Relaxed structures: CoFeNi2

A uniaxial stress strained CoFeNi2 along [001]. Positive strain is tensile. The atoms and the rest of the lattice relaxed, so that the only stress is the imposed one.

CoFeNi2 (P4mm), -2% uniaxial strain along [001], spin-polarized, relaxed in PBE (VASP):
{"group": "P4mm", "cell": {"a": 2.506, "c": 7.026}, "sites": [["Co", "1b", 0.5, 0.5, 0.7565], ["Fe", "1a", 0, 0, 0.498], ["Ni", "1a", 0, 0, 0.9973], ["Ni", "1b", 0.5, 0.5, 0.2483]]}

CoFeNi2 (P4mm), -1% uniaxial strain along [001], spin-polarized, relaxed in PBE (VASP):
{"group": "P4mm", "cell": {"a": 2.497, "c": 7.097}, "sites": [["Co", "1b", 0.5, 0.5, 0.7566], ["Fe", "1a", 0, 0, 0.4978], ["Ni", "1a", 0, 0, 0.9973], ["Ni", "1b", 0.5, 0.5, 0.2483]]}

CoFeNi2 (P4mm), +1% uniaxial strain along [001], spin-polarized, relaxed in PBE (VASP):
{"group": "P4mm", "cell": {"a": 2.48, "c": 7.241}, "sites": [["Co", "1b", 0.5, 0.5, 0.7569], ["Fe", "1a", 0, 0, 0.4973], ["Ni", "1a", 0, 0, 0.9974], ["Ni", "1b", 0.5, 0.5, 0.2483]]}

CoFeNi2 (P4mm), +2% uniaxial strain along [001], spin-polarized, relaxed in PBE (VASP):
{"group": "P4mm", "cell": {"a": 2.472, "c": 7.312}, "sites": [["Co", "1b", 0.5, 0.5, 0.7571], ["Fe", "1a", 0, 0, 0.4971], ["Ni", "1a", 0, 0, 0.9975], ["Ni", "1b", 0.5, 0.5, 0.2483]]}

CoFeNi2 (P4mm), +2% uniaxial strain along [001], other dimensions held, spin-polarized, relaxed in PBE (VASP):
{"group": "P4mm", "cell": {"a": 2.488, "c": 7.312}, "sites": [["Co", "1b", 0.5, 0.5, 0.7572], ["Fe", "1a", 0, 0, 0.4971], ["Ni", "1a", 0, 0, 0.9973], ["Ni", "1b", 0.5, 0.5, 0.2483]]}
